SrOs2O6 (P63/mcm)

This crystal was built from SrRu2O6 (P63/mcm) by replacing Ru by Os.

How was it computed?
The geometry is from r2SCAN (VASP, 520 eV cutoff) under symmetry constraints. Single-point runs followed with the hybrid HSE06 (VASP). Values from PBEsol (VASP) follow a separate relaxation.

Computing times, on virtual CPUs of a shared AMD EPYC server
Method | k-points | One run
r2SCAN (VASP) | 4×4×2 | 5.1 min on 1 CPU
PBEsol (VASP) | 4×4×2 | 3.8 min on 1 CPU
SCAN (VASP) | 4×4×2 | 4 min on 2 CPUs
r2SCANh (VASP) | 3×3×1 | 2.9 min on 8 CPUs
HSE06 (VASP) | 3×3×1 | 4.9 min on 8 CPUs
One run is the wall time to compute the 18-atom cell from scratch, at fixed geometry with those k-points, plus any analysis of its bands, orbitals and charges, which differs between methods.

Spin-orbit coupling is left out of the properties listed below, though the crystal holds Os.

Where are the atoms?
The crystal is hexagonal (P63/mcm). Its primitive cell in extended XYZ format, in Å:
18
Lattice="5.311 0 0 -2.6555 4.5995 0 0 0 10.4068" pbc="T T T"
O 2.012 0 1.029
O 3.299 0 9.378
O 1.006 1.743 6.233
O 1.649 2.857 4.174
O -1.006 1.743 1.029
O -1.649 2.857 9.378
O 3.299 0 6.233
O 2.012 0 4.174
O 1.649 2.857 1.029
O 1.006 1.743 9.378
O -1.649 2.857 6.233
O -1.006 1.743 4.174
Sr 0 0 2.602
Sr 0 0 7.805
Os 0 3.066 0
Os 2.656 1.533 0
Os 2.656 1.533 5.203
Os 0 3.066 5.203

What is known of its stability?
At 0 K, PBEsol finds no imaginary vibration at the zone centre.

What does the calculation predict?
Property | r2SCAN | HSE06 | PBEsol
Band gap (eV) | 0.05 | 0.26 | 0.05
Formation energy (eV/atom) | −1.567 | n/a | −1.513
Volume per atom (Å³) | 14.12 | n/a | 13.97
Bulk modulus (GPa) | 104 | n/a | 101
Shear modulus (GPa) | 32 | n/a | 32
Debye temperature from elasticity (K) | 290 | n/a | 288

The r2SCAN gap is so narrow that the bands may be crossed or inverted.